Crystal record: MgScCo3Ni (R3m)

MgScCo3Ni was modelled from MgScNi4 (F-43m) by replacing 75% of the Ni by Co in an ordered pattern.

How was it computed?
The geometry is from r2SCAN (our DFT code, 500 eV cutoff) under symmetry constraints. Values from PBEsol (our DFT code) and the machine-learned potential PET-OMat-S follow a separate relaxation.

Computing times, on virtual CPUs of a shared AMD EPYC server
Method | k-points | One run
r2SCAN (our DFT code) | 10×10×10 | 3 min on 1 CPU
PBEsol (our DFT code) | 10×10×10 | 1.8 min on 1 CPU
OFR2 (VASP) | 10×10×10 | not given
r2SCAN+rVV10 (our DFT code) | 10×10×10 | 2 min on 1 CPU
PET-OMat-S | n/a | under 1 s on 1 CPU
PBEsol+DMFT (w2dynamics) | 10×10×10 | not given
One run is the wall time to compute the 6-atom cell from scratch, at fixed geometry with those k-points, plus any analysis of its bands, orbitals and charges, which differs between methods. DMFT's k-points and times are for primitive cells, which can have fewer atoms, and one run covers its bands and all the iterations of its loop.

r2SCAN tends to overstate a metal's moments. The density of states is a broadened average over interpolated bands, and can be 20% or more from the value at the Fermi level itself. Bulk MgScCo3Ni was computed with parallel spins. At its relaxed geometry under PBEsol, one antiparallel start ends within 15 meV per magnetic atom, so the true order is left open. That test may not hold for r2SCAN, which finds much larger moments.

Where are the atoms?
The crystal is trigonal, R3m (No. 160, hexagonal axes), with a = 4.746 Å, c = 12.304 Å. Its sites are Mg 3a (0, 0, 0.7520); Sc 3a (0, 0, 0.9974); Co 9b (0.1661, 0.3321, 0.2080); Ni 3a (0, 0, 0.3765).

What is known of its stability?
At 0 K, r2SCAN finds no imaginary vibration at the zone centre. Its r2SCAN energy of mixing from MgScNi4 and MgScCo4 in the F-43m structure is +8 meV/atom.

What does the calculation predict?
Property | r2SCAN | PBEsol | PET-OMat-S
Formation energy (eV/atom) | −0.229 | −0.259 | −0.262
Spin moment per atom (μB) | 0.67 | 0.54 | n/a
Volume per atom (Å³) | 13.33 | 12.85 | 13.43
Bulk modulus (GPa) | n/a | 147 | 124
Density of states within 0.4 eV of E_F (states/eV per atom) | 0.75 | 1.04 | n/a
Shear modulus (GPa) | n/a | 71 | 59

It has no band gap in r2SCAN. Dynamical mean-field theory (PBEsol+DMFT in w2dynamics; U = 7.3 eV and J = 0.88 eV on Co d; U = 8.5 eV and J = 0.93 eV on Ni d) describes the paramagnet at 600 K. Such results depend on U and J. The paramagnet is a Fermi liquid. It has a mass enhancement of 2.0 and no large unscreened d moment.